Cubic SrY2O4 from first principles

SrY2O4 was derived from SrIn2O4 (Fd-3m) by replacing In by Y.

Our DFT code relaxed the cell in r2SCAN, with our DFT code's soft PAW datasets, plane waves to 500 eV, Gaussian smearing of 0.02 eV. That geometry also served for the hybrid HSE06 (our DFT code).

Computing times, on virtual CPUs of a shared AMD EPYC server
Method | k-points | One run
r2SCAN (our DFT code) | 5×5×5 | 24 s on 1 CPU
r2SCAN+rVV10 (our DFT code) | 5×5×5 | 15 s on 1 CPU
mTASK (VASP) | 5×5×5 | not given
DD-RSH-CAM (VASP) | 3×3×3 | not given
HSE06 (our DFT code) | 3×3×3 | 48 s on 1 CPU
HSE06+BSE (VASP) | 4×4×4 | not given
One run is the wall time to compute the 14-atom cell from scratch, at fixed geometry with those k-points, plus any analysis of its bands, orbitals and charges, which differs between methods. One run of DD-RSH-CAM (VASP) leaves out the run for its permittivity. Semilocal runs correct the energies, forces and stresses of HSE06 (our DFT code) for a coarse k-mesh, and a single run's time leaves them out. The time of a method with +BSE in its name includes its semilocal bands and screening, but not the run whose gap it borrows.

For the thermal conductivity, force constants were fitted to randomly displaced supercells, with k-meshes of their own, for the phonons' Boltzmann equation with three-phonon, four-phonon and isotope scattering. The crystal is perfect, ordered and at its 0 K volume, and conduction and scattering by electrons are left out. With r2SCAN or PBEsol, half of about 90 measured crystals came within a fifth and nine in ten within a factor of 2, not counting the softest and most anharmonic, for which no value is given. Heat that tunnels between modes is added, by Wigner's formula. A learned potential lacks long-range dipole forces, and is typically 10 to 25% from DFT. The HSE06 k-mesh is coarse, which can put its gap about 0.05 eV off.

Property | Method and value
Band gap (eV) | r2SCAN gives 4.34, HSE06 gives 5.28
Formation energy (eV/atom) | r2SCAN gives −3.612
Volume per atom (Å³) | r2SCAN gives 16.70
Mean lattice thermal conductivity at 300 K (W/(m K)) | r2SCAN gives 12.90

In r2SCAN the gap is indirect; the valence edge is mainly O p. The hybrid DD-RSH-CAM in the program VASP disagrees on the band gap, giving 6.86 eV. Excitons were added by the Bethe-Salpeter equation (HSE06+BSE, in VASP), on r2SCAN bands moved rigidly to the gap of HSE06. The equation's k-mesh and limited bands can put its refractive index 5% off, or 10% near the absorption edge. HSE06's gap is often 1 to 3 eV too narrow in a wide-gap crystal, and about 1 eV in a thin film, which puts the excitons too low by as much, and an index up to 15% too high. In HSE06+BSE, the mean refractive index at 589 nm is 1.95.

At 0 K, r2SCAN finds no imaginary vibration at the zone centre.

The crystal is cubic (Fd-3m). Its primitive cell in POSCAR format:
SrY2O4
1.0
0 4.8897 4.8897
4.8897 0 4.8897
4.8897 4.8897 0
O Sr Y
8 2 4
Direct
0.8919 0.8919 0.8919
0.3581 0.3581 0.3581
0.9258 0.3581 0.3581
0.3242 0.8919 0.8919
0.8919 0.8919 0.3242
0.3581 0.3581 0.9258
0.3581 0.9258 0.3581
0.8919 0.3242 0.8919
0.75 0.75 0.75
0.5 0.5 0.5
0.125 0.125 0.125
0.625 0.125 0.125
0.125 0.125 0.625
0.125 0.625 0.125